Relaxed structures: SnO

In SnO, every Sn atom was replaced by Ge or Pb. Each began in the structure of SnO, and the atoms and the lattice relaxed within its symmetry.

SnO (P213), relaxed in vdW-DF-cx (SIESTA):
{"group": "P2_13", "cell": {"a": 5.235}, "sites": [["O", "4a", 0.1431, 0.3569, 0.6431], ["Sn", "4a", 0.2496, 0.7496, 0.7504]]}

GeO (P213), relaxed in vdW-DF-cx (SIESTA):
{"group": "P2_13", "cell": {"a": 4.873}, "sites": [["Ge", "4a", 0.244, 0.744, 0.756], ["O", "4a", 0.1392, 0.3608, 0.6392]]}

PbO (P213), relaxed in vdW-DF-cx (SIESTA) (doubtful: this method may have relaxed the cell to another structure than the given one):
{"group": "P2_13", "cell": {"a": 5.306}, "sites": [["O", "4a", 0.1747, 0.3253, 0.6747], ["Pb", "4a", 0.2455, 0.2455, 0.2455]]}

PbO (P213), held on the lattice of SnO, relaxed in vdW-DF-cx (SIESTA) (doubtful: this method may have relaxed the cell to another structure than the given one):
{"group": "P2_13", "cell": {"a": 5.235}, "sites": [["O", "4a", 0.1797, 0.3203, 0.6797], ["Pb", "4a", 0.2419, 0.2419, 0.2419]]}
